Relaxed structures: Ta3Sn

In Ta3Sn, one Ta atom in 24 was replaced by Ni or Zn. All runs used one cell of 32 atoms, in which the atoms and the lattice relaxed.

Ta3Sn (Pm-3n), relaxed in optPBE-vdW (VASP):
{"group": "Pm-3n", "cell": {"a": 5.331}, "sites": [["Sn", "2a", 0, 0, 0], ["Ta", "6c", 0, 0.5, 0.25]]}

Ta3Sn (Pm-3n), relaxed in r2SCAN+rVV10 (our DFT code):
{"group": "Pm-3n", "cell": {"a": 5.277}, "sites": [["Sn", "2a", 0, 0, 0], ["Ta", "6c", 0, 0.5, 0.25]]}

Ni substituting for Ta in Ta3Sn (Pm-3n), 1 in 24, relaxed in r2SCAN (our DFT code):
{"group": "I-4m2", "cell": {"a": 10.554, "c": 10.529}, "sites": [["Ni", "2d", 0, 0.5, 0.75], ["Sn", "8i", 0, 0.2509, 0.3744], ["Sn", "8i", 0, 0.2516, 0.873], ["Ta", "2a", 0, 0, 0], ["Ta", "2b", 0, 0, 0.5], ["Ta", "2c", 0, 0.5, 0.25], ["Ta", "4e", 0, 0, 0.2487], ["Ta", "4f", 0, 0.5, 0.5035], ["Ta", "16j", 0.1254, 0.25, 0.1233], ["Ta", "16j", 0.1257, 0.2486, 0.6229]]}

Ni substituting for Ta in Ta3Sn (Pm-3n), 1 in 24, relaxed in PBEsol (our DFT code):
{"group": "I-4m2", "cell": {"a": 10.491, "c": 10.462}, "sites": [["Ni", "2d", 0, 0.5, 0.75], ["Sn", "8i", 0, 0.2507, 0.3743], ["Sn", "8i", 0, 0.2518, 0.8731], ["Ta", "2a", 0, 0, 0], ["Ta", "2b", 0, 0, 0.5], ["Ta", "2c", 0, 0.5, 0.25], ["Ta", "4e", 0, 0, 0.2485], ["Ta", "4f", 0, 0.5, 0.5031], ["Ta", "16j", 0.1255, 0.2499, 0.1234], ["Ta", "16j", 0.1255, 0.2488, 0.6232]]}

Ni substituting for Ta in Ta3Sn (Pm-3n), 1 in 24, relaxed in optPBE-vdW (VASP):
{"group": "I-4m2", "cell": {"a": 10.637, "c": 10.603}, "sites": [["Ni", "2d", 0, 0.5, 0.75], ["Sn", "8i", 0, 0.2508, 0.374], ["Sn", "8i", 0, 0.252, 0.8726], ["Ta", "2a", 0, 0, 0], ["Ta", "2b", 0, 0, 0.5], ["Ta", "2c", 0, 0.5, 0.25], ["Ta", "4e", 0, 0, 0.2485], ["Ta", "4f", 0, 0.5, 0.503], ["Ta", "16j", 0.1253, 0.2498, 0.1232], ["Ta", "16j", 0.1257, 0.2485, 0.6226]]}

Ni substituting for Ta in Ta3Sn (Pm-3n), 1 in 24, relaxed in r2SCAN+rVV10 (our DFT code):
{"group": "I-4m2", "cell": {"a": 10.521, "c": 10.496}, "sites": [["Ni", "2d", 0, 0.5, 0.75], ["Sn", "8i", 0, 0.2508, 0.3744], ["Sn", "8i", 0, 0.2516, 0.8731], ["Ta", "2a", 0, 0, 0], ["Ta", "2b", 0, 0, 0.5], ["Ta", "2c", 0, 0.5, 0.25], ["Ta", "4e", 0, 0, 0.2487], ["Ta", "4f", 0, 0.5, 0.5036], ["Ta", "16j", 0.1254, 0.25, 0.1234], ["Ta", "16j", 0.1256, 0.2487, 0.6232]]}

Ni substituting for Ta in Ta3Sn (Pm-3n), 1 in 24, relaxed in HSE06 (our DFT code):
{"group": "I-4m2", "cell": {"a": 10.55, "c": 10.525}, "sites": [["Ni", "2d", 0, 0.5, 0.75], ["Sn", "8i", 0, 0.2508, 0.3746], ["Sn", "8i", 0, 0.251, 0.8731], ["Ta", "2a", 0, 0, 0], ["Ta", "2b", 0, 0, 0.5], ["Ta", "2c", 0, 0.5, 0.25], ["Ta", "4e", 0, 0, 0.2488], ["Ta", "4f", 0, 0.5, 0.5037], ["Ta", "16j", 0.1251, 0.2501, 0.1231], ["Ta", "16j", 0.1259, 0.2486, 0.6228]]}

Zn substituting for Ta in Ta3Sn (Pm-3n), 1 in 24, relaxed in r2SCAN (our DFT code):
{"group": "I-4m2", "cell": {"a": 10.574, "c": 10.574}, "sites": [["Sn", "8i", 0, 0.2482, 0.875], ["Sn", "8i", 0, 0.2501, 0.3738], ["Ta", "2a", 0, 0, 0], ["Ta", "2b", 0, 0, 0.5], ["Ta", "2c", 0, 0.5, 0.25], ["Ta", "4e", 0, 0, 0.2494], ["Ta", "4f", 0, 0.5, 0.001], ["Ta", "16j", 0.1251, 0.2502, 0.1242], ["Ta", "16j", 0.1255, 0.248, 0.6216], ["Zn", "2d", 0, 0.5, 0.75]]}

Zn substituting for Ta in Ta3Sn (Pm-3n), 1 in 24, relaxed in PBEsol (our DFT code):
{"group": "I-4m2", "cell": {"a": 10.506, "c": 10.511}, "sites": [["Sn", "8i", 0, 0.2485, 0.875], ["Sn", "8i", 0, 0.25, 0.3739], ["Ta", "2a", 0, 0, 0], ["Ta", "2b", 0, 0, 0.5], ["Ta", "2c", 0, 0.5, 0.25], ["Ta", "4e", 0, 0, 0.2491], ["Ta", "4f", 0, 0.5, 0.0012], ["Ta", "16j", 0.1251, 0.2501, 0.1242], ["Ta", "16j", 0.1254, 0.2483, 0.622], ["Zn", "2d", 0, 0.5, 0.75]]}

Zn substituting for Ta in Ta3Sn (Pm-3n), 1 in 24, relaxed in optPBE-vdW (VASP):
{"group": "I-4m2", "cell": {"a": 10.655, "c": 10.652}, "sites": [["Sn", "8i", 0, 0.2484, 0.8747], ["Sn", "8i", 0, 0.2502, 0.3732], ["Ta", "2a", 0, 0, 0], ["Ta", "2b", 0, 0, 0.5], ["Ta", "2c", 0, 0.5, 0.25], ["Ta", "4e", 0, 0, 0.249], ["Ta", "4f", 0, 0.5, 0.0012], ["Ta", "16j", 0.1251, 0.2502, 0.124], ["Ta", "16j", 0.1254, 0.2477, 0.6211], ["Zn", "2d", 0, 0.5, 0.75]]}

Zn substituting for Ta in Ta3Sn (Pm-3n), 1 in 24, relaxed in r2SCAN+rVV10 (our DFT code):
{"group": "I-4m2", "cell": {"a": 10.54, "c": 10.541}, "sites": [["Sn", "8i", 0, 0.2484, 0.875], ["Sn", "8i", 0, 0.2501, 0.3739], ["Ta", "2a", 0, 0, 0], ["Ta", "2b", 0, 0, 0.5], ["Ta", "2c", 0, 0.5, 0.25], ["Ta", "4e", 0, 0, 0.2493], ["Ta", "4f", 0, 0.5, 0.0009], ["Ta", "16j", 0.1251, 0.2502, 0.1242], ["Ta", "16j", 0.1254, 0.2482, 0.6219], ["Zn", "2d", 0, 0.5, 0.75]]}

Zn substituting for Ta in Ta3Sn (Pm-3n), 1 in 24, relaxed in HSE06 (our DFT code):
{"group": "I-4m2", "cell": {"a": 10.572, "c": 10.573}, "sites": [["Sn", "8i", 0, 0.2475, 0.8752], ["Sn", "8i", 0, 0.25, 0.3737], ["Ta", "2a", 0, 0, 0], ["Ta", "2b", 0, 0, 0.5], ["Ta", "2c", 0, 0.5, 0.25], ["Ta", "4e", 0, 0, 0.2494], ["Ta", "4f", 0, 0.5, 0.0013], ["Ta", "16j", 0.1251, 0.2504, 0.1241], ["Ta", "16j", 0.1256, 0.2477, 0.621], ["Zn", "2d", 0, 0.5, 0.75]]}
